Crystal record: MgSnZnO3 (P4/nmm)

The starting structure is that of SnO (P4/nmm), with 1/3 of the Sn replaced by Mg and 1/3 of the Sn replaced by Zn in one ordered arrangement.

rev-vdW-DF2: plane-wave DFT (VASP), gave the structure

Computing times, on virtual CPUs of a shared server
Method | k-points | One run
rev-vdW-DF2 (VASP) | 6×6×2 | 2.2 min on 2 CPUs
One run is the wall time to compute the 12-atom cell from scratch, at fixed geometry with those k-points, plus any analysis of its bands, orbitals and charges, which differs between methods.

A machine-learned potential finds that this structure, once disturbed, distorts and gains at least 212 meV per atom.

Band gap (eV): rev-vdW-DF2 gives 0.61
Formation energy (eV/atom): rev-vdW-DF2 gives −1.704
Volume per atom (Å³): rev-vdW-DF2 gives 14.22

In rev-vdW-DF2 the gap is indirect; the valence edge is mainly O p and Sn s.

The crystal is tetragonal (P4/nmm). Its primitive cell in POSCAR format:
MgSnZnO3
1.0
3.9078 0 0
0 3.9078 0
0 0 11.1712
O Mg Zn Sn
6 2 2 2
Direct
0.5 0.5 0
0 0 0
0.5 0.5 0.288
0 0 0.288
0.5 0.5 0.712
0 0 0.712
0.5 0 0.249
0 0.5 0.751
0 0.5 0.0474
0.5 0 0.9526
0 0.5 0.3882
0.5 0 0.6118

Mg has 4 O at 2.00 Å; Zn has 4 O at 2.02 Å; Sn has 4 O at 2.25 Å.